Relaxed structures: InGaSeTe

Sheets with different numbers of (0001) layers were taken from layered InGaSeTe, stacked as in the bulk. Indices refer to the conventional cell of the ordered crystal (P3m1). Each sheet stands free in vacuum, and its atoms and in-plane lattice relaxed.

InGaSeTe (P3m1), relaxed in PBE+D3(BJ) (VASP):
{"group": "P3m1", "cell": {"a": 4.063, "c": 16.561}, "sites": [["Ga", "1a", 0, 0, 0.9267], ["Ga", "1c", "2/3", "1/3", 0.5732], ["In", "1a", 0, 0, 0.085], ["In", "1c", "2/3", "1/3", 0.4149], ["Se", "1b", "1/3", "2/3", 0.3386], ["Se", "1c", "2/3", "1/3", 0.1614], ["Te", "1b", "1/3", "2/3", 0.6515], ["Te", "1c", "2/3", "1/3", 0.8487]]}

A sheet of InGaSeTe (P3m1), 2 layers, relaxed in PBE+D3(BJ) (VASP):
8
Lattice="4.0587 0 0 -2.0293 3.5149 0 0 0 26.2857" pbc="T T F"
Te 0 2.343 6.472
Ga 0 0 7.771
In 0 0 10.394
Se 0 2.343 11.662
Se 2.029 1.172 14.619
In 0 2.343 15.889
Ga 0 2.343 18.511
Te 2.029 1.172 19.811

A sheet of InGaSeTe (P3m1), 3 layers, relaxed in PBE+D3(BJ) (VASP):
12
Lattice="4.0603 0 0 -2.0301 3.5163 0 0 0 34.7073" pbc="T T F"
Te 0 2.344 6.482
Ga 0 0 7.781
In 0 0 10.403
Se 0 2.344 11.668
Se 2.03 1.172 14.603
In 0 2.344 15.869
Ga 0 2.344 18.487
Te 2.03 1.172 19.785
Te 0 2.344 23.042
Ga 0 0 24.336
In 0 0 26.958
Se 0 2.344 28.23
